Relaxed structures: Hf5Ti2C7

One point defect at a time was put into Hf5Ti2C7: Ti-on-Hf antisite (site 1 of 3); Hf vacancy (site 3 of 3); C interstitial. The perfect cell has 42 atoms. Its lattice was held, and the atoms relaxed.

A neutral Ti-on-Hf antisite (site 1 of 3) in Hf5Ti2C7 (P-1), 42-atom cell, relaxed in r2SCAN:
42
Lattice="-2.9577 0.0004 7.3144 7.0328 -4.8383 0.0031 7.0344 4.8407 0.0043" pbc="T T T"
C 4.805 -3.252 0.496
C 4.816 0.001 0.521
C 4.806 3.254 0.497
Hf 9.62 -1.606 1.082
Hf 2.583 0.001 1.084
Hf 9.621 1.61 1.082
C 7.417 -1.616 1.625
C 0.38 0 1.623
C 7.417 1.618 1.626
Hf 5.184 -1.616 2.118
Hf 12.214 0.002 2.115
Hf 5.185 1.618 2.119
C 2.927 -1.615 2.688
C 9.962 0.002 2.695
C 2.928 1.617 2.688
Ti 7.799 -3.223 3.14
Ti 7.8 3.226 3.141
Ti 7.809 0.002 3.164
C 5.557 -3.225 3.659
C 5.559 0.001 3.659
C 5.558 3.228 3.66
Ti 3.296 -3.236 4.188
Ti 3.305 0.001 4.179
Ti 3.297 3.239 4.189
C 1.144 0.001 4.631
C 8.189 -1.576 4.663
C 8.19 1.58 4.664
Hf 5.938 -1.604 5.204
Hf -1.113 0 5.197
Hf 5.939 1.607 5.205
C 3.694 -1.614 5.696
C 10.682 0.003 5.708
C 3.694 1.617 5.696
Hf 1.494 -1.626 6.231
Ti 8.532 0.002 6.243
Hf 1.495 1.628 6.231
C 6.297 -3.222 6.796
C 6.334 0.002 6.791
C 6.298 3.226 6.797
Hf 4.065 -3.231 7.311
Hf 4.082 0.002 7.317
Hf 4.066 3.234 7.311

A neutral Ti-on-Hf antisite (site 1 of 3) in Hf5Ti2C7 (P-1), 42-atom cell, relaxed in PBEsol:
42
Lattice="-2.9348 0.0007 7.2572 6.9804 -4.8039 0.0037 6.982 4.8061 0.0053" pbc="T T T"
C 4.768 -3.231 0.49
C 4.779 0.001 0.515
C 4.769 3.233 0.491
Hf 9.549 -1.595 1.077
Hf 2.563 0 1.079
Hf 9.549 1.598 1.078
C 7.361 -1.603 1.619
C 0.376 0 1.616
C 7.361 1.606 1.619
Hf 5.141 -1.605 2.098
Hf 12.12 0.002 2.098
Hf 5.142 1.607 2.099
C 2.906 -1.604 2.672
C 9.888 0.002 2.679
C 2.906 1.606 2.672
Ti 7.735 -3.199 3.12
Ti 7.743 0.002 3.138
Ti 7.736 3.202 3.121
C 5.514 -3.202 3.632
C 5.518 0.001 3.63
C 5.515 3.205 3.633
Ti 3.289 0.001 4.146
Ti 3.279 -3.213 4.154
Ti 3.28 3.215 4.155
C 8.129 -1.563 4.625
C 1.135 0.001 4.591
C 8.129 1.568 4.625
Hf 5.898 -1.592 5.166
Hf -1.103 0.001 5.16
Hf 5.899 1.596 5.166
C 3.669 -1.603 5.647
C 3.669 1.606 5.647
C 10.602 0.003 5.661
Hf 1.484 -1.614 6.18
Ti 8.469 0.002 6.192
Hf 1.485 1.616 6.18
C 6.252 -3.199 6.746
C 6.293 0.002 6.739
C 6.253 3.203 6.747
Hf 4.036 -3.208 7.255
Hf 4.054 0.002 7.259
Hf 4.037 3.211 7.256

A neutral Hf vacancy (site 3 of 3) in Hf5Ti2C7 (P-1), 42-atom cell, relaxed in r2SCAN:
{"group": "P-1", "cell": {"a": 7.89, "b": 8.536, "c": 8.539, "alpha": 69.06, "beta": 72.04, "gamma": 72.03}, "sites": [["C", "1e", 0.5, 0.5, 0], ["C", "2i", 0.0711, 0.9724, 0.8104], ["C", "2i", 0.0711, 0.3104, 0.4724], ["C", "2i", 0.0743, 0.6496, 0.1496], ["C", "2i", 0.2212, 0.9267, 0.4267], ["C", "2i", 0.2368, 0.2472, 0.0955], ["C", "2i", 0.2368, 0.5955, 0.7472], ["C", "2i", 0.3625, 0.2161, 0.7162], ["C", "2i", 0.3665, 0.5476, 0.3817], ["C", "2i", 0.3665, 0.8817, 0.0476], ["C", "2i", 0.5, 0.1657, 0.3343], ["Hf", "2i", 0, 0.8287, 0.6713], ["Hf", "2i", 0.1458, 0.1243, 0.9525], ["Hf", "2i", 0.1458, 0.4525, 0.6243], ["Hf", "2i", 0.151, 0.7859, 0.2859], ["Hf", "2i", 0.2851, 0.7345, 0.9054], ["Hf", "2i", 0.2851, 0.4054, 0.2345], ["Hf", "2i", 0.2891, 0.0706, 0.5706], ["Ti", "2i", 0.426, 0.3575, 0.8575], ["Ti", "2i", 0.4307, 0.6868, 0.5245], ["Ti", "2i", 0.4307, 0.0245, 0.1868]]}

A neutral Hf vacancy (site 3 of 3) in Hf5Ti2C7 (P-1), 42-atom cell, relaxed in PBEsol:
{"group": "P-1", "cell": {"a": 7.828, "b": 8.474, "c": 8.476, "alpha": 69.08, "beta": 72.05, "gamma": 72.03}, "sites": [["C", "1e", 0.5, 0.5, 0], ["C", "2i", 0.0709, 0.9732, 0.8105], ["C", "2i", 0.0709, 0.3105, 0.4732], ["C", "2i", 0.0733, 0.6486, 0.1486], ["C", "2i", 0.2217, 0.9265, 0.4265], ["C", "2i", 0.2356, 0.2491, 0.0948], ["C", "2i", 0.2357, 0.5948, 0.749], ["C", "2i", 0.3646, 0.2155, 0.7156], ["C", "2i", 0.3671, 0.5473, 0.3817], ["C", "2i", 0.3671, 0.8817, 0.0473], ["C", "2i", 0.5, 0.1661, 0.3339], ["Hf", "2i", 0, 0.8289, 0.6711], ["Hf", "2i", 0.1465, 0.1236, 0.9524], ["Hf", "2i", 0.1465, 0.4524, 0.6236], ["Hf", "2i", 0.1508, 0.7859, 0.2859], ["Hf", "2i", 0.2855, 0.7352, 0.9055], ["Hf", "2i", 0.2855, 0.4055, 0.2352], ["Hf", "2i", 0.2887, 0.0709, 0.5709], ["Ti", "2i", 0.4265, 0.3578, 0.8578], ["Ti", "2i", 0.4309, 0.6878, 0.524], ["Ti", "2i", 0.4309, 0.024, 0.1878]]}

A neutral C interstitial in Hf5Ti2C7 (P-1), 42-atom cell, relaxed in r2SCAN:
43
Lattice="-2.9577 0.0004 7.3144 7.0328 -4.8383 0.0031 7.0344 4.8407 0.0043" pbc="T T T"
Hf 7.039 -3.222 0.018
Hf 7.05 -0.039 0.009
C 4.82 -0.012 0.499
C 4.817 3.213 0.529
C 4.812 -3.252 0.556
Hf 9.619 -1.667 1.096
Hf 2.584 -0.038 1.051
Hf 9.611 1.615 1.115
C 7.424 -1.657 1.605
C 0.379 -0.006 1.597
C 7.418 1.593 1.603
Hf 5.203 -1.638 2.116
Hf 12.256 -0.028 2.139
Hf 5.223 1.558 2.061
C 2.95 -1.625 2.684
C 2.969 1.52 2.657
C 9.939 -0.072 2.886
Ti 7.823 -3.276 3.107
Ti 7.692 0.056 3.114
Ti 7.811 3.214 3.162
C 5.601 -3.23 3.665
C 5.611 -0.038 3.652
C 5.598 3.17 3.653
Ti 3.585 2.812 4.139
Ti 3.3 -3.097 4.185
Ti 3.329 -0.077 4.158
C 9.557 -0.384 4.316
C 8.414 -1.48 4.587
C 1.146 -0.005 4.621
C 8.137 1.702 4.647
Hf 5.933 -1.626 5.205
Hf -1.085 -0.01 5.174
Hf 5.99 1.564 5.225
C 10.601 -0.104 5.478
C 3.725 -1.636 5.691
C 3.74 1.53 5.711
Hf 1.498 -1.616 6.239
Hf 1.528 1.588 6.225
Hf 8.477 0.031 6.35
C 6.307 -3.239 6.777
C 6.296 3.196 6.816
C 6.312 -0.029 6.85
Hf 4.089 3.189 7.313

A neutral C interstitial in Hf5Ti2C7 (P-1), 42-atom cell, relaxed in PBEsol:
43
Lattice="-2.9348 0.0007 7.2572 6.9804 -4.8039 0.0037 6.982 4.8061 0.0053" pbc="T T T"
Hf 6.987 -3.205 0.014
Hf 6.997 -0.04 0.014
C 4.781 -0.014 0.496
C 4.781 3.188 0.526
C 4.777 -3.227 0.552
Hf 2.564 -0.039 1.043
Hf 9.548 -1.654 1.094
Hf 9.54 1.599 1.108
C 7.368 -1.644 1.603
C 0.377 -0.008 1.591
C 7.363 1.584 1.595
Hf 5.179 1.548 2.046
Hf 5.159 -1.623 2.098
Hf 12.16 -0.028 2.122
C 2.944 1.508 2.639
C 2.928 -1.611 2.664
C 9.869 -0.075 2.863
Ti 7.761 -3.249 3.089
Ti 7.629 0.056 3.087
Ti 7.753 3.192 3.132
C 5.552 -3.207 3.637
C 5.562 -0.036 3.626
C 5.564 3.147 3.624
Ti 3.293 -3.075 4.15
Ti 3.309 -0.072 4.13
Ti 3.559 2.803 4.107
C 9.471 -0.365 4.286
C 8.351 -1.473 4.549
C 1.142 -0.008 4.581
C 8.083 1.682 4.606
Hf -1.075 -0.014 5.136
Hf 5.9 -1.614 5.168
Hf 5.946 1.551 5.187
C 10.526 -0.107 5.436
C 3.701 -1.623 5.647
C 3.714 1.517 5.665
Hf 1.492 -1.606 6.187
Hf 1.516 1.579 6.173
Hf 8.413 0.032 6.301
C 6.263 -3.217 6.727
C 6.263 -0.03 6.799
C 6.253 3.171 6.76
Hf 4.057 3.168 7.253
